BaCaPI (R3m)

BaCaPI was built from BaCaPCl (R3m) by replacing Cl by I.

VASP relaxed the cell in r2SCAN, with PBE PAW potentials (P, Ca_sv, I, Ba_sv_GW), a 520 eV cutoff, Gaussian smearing of 0.02 eV. That geometry also served for the hybrid HSE06 (Quantum ESPRESSO).

Computing times, on virtual CPUs of a shared Intel Xeon server
Method | k-points | One run
r2SCAN (VASP) | 8×8×8 | not given
GLLB-SC (GPAW) | 8×8×8 | 6.2 min on 2 CPUs
HSE06 (Quantum ESPRESSO) | 4×4×4 | not given
ωB97X (VASP) | 4×4×4 | not given
One run is the wall time to compute the 4-atom cell from scratch, at fixed geometry with those k-points, plus any analysis of its bands, orbitals and charges, which differs between methods. Semilocal runs correct the energies, forces and stresses of ωB97X (VASP) for a coarse k-mesh, and a single run's time leaves them out.

Spin-orbit coupling is left out of the properties listed below, though the crystal holds I. The formation energy's elemental references include the I2 molecule and orthorhombic P. For the thermal conductivity, force constants were fitted to randomly displaced supercells, with k-meshes of their own, for the phonons' Boltzmann equation with three-phonon, four-phonon and isotope scattering. The crystal is perfect, ordered and at its 0 K volume, and conduction and scattering by electrons are left out. With r2SCAN or PBEsol, half of about 90 measured crystals came within a fifth and nine in ten within a factor of 2, not counting the softest and most anharmonic, for which no value is given. Where no program gave Born charges under r2SCAN, PBEsol's were used, which in eleven tests changed a value by up to 4%. A random alloy can conduct several times less than an ordered one, and tens of times less if its masses differ widely. A learned potential lacks long-range dipole forces, and is typically 10 to 25% from DFT.

The crystal is trigonal (R3m). Its primitive cell in JSON:
{"lattice_angstrom": [[2.2588, 3.9124, 0.0], [-2.2588, 3.9124, 0.0], [0.0, -2.6083, 7.9188]], "species": ["P", "I", "Ca", "Ba"], "fractional": [[0.2518, 0.2518, 0.7555], [0.7681, 0.7681, 0.3044], [0.529, 0.529, 0.5871], [0.9919, 0.9919, 0.9757]]}

At 0 K, r2SCAN finds no imaginary vibration at the zone centre.

Property | Method and value
Band gap (eV) | r2SCAN gives 1.79, HSE06 gives 2.24
Formation energy (eV/atom) | r2SCAN gives −1.703
Volume per atom (Å³) | r2SCAN gives 34.99
Mean lattice thermal conductivity at 300 K (W/(m K)) | r2SCAN gives 1.81

In r2SCAN the gap is indirect; the valence edge is mainly P p; the conduction edge is mainly Ca d and Ba d. ωB97X typically makes a semiconductor's gap 4.2 eV too wide. The hybrid ωB97X in the program VASP disagrees on the band gap, giving 6.66 eV. GLLB-SC in the program GPAW disagrees on the band gap, giving 3.22 eV.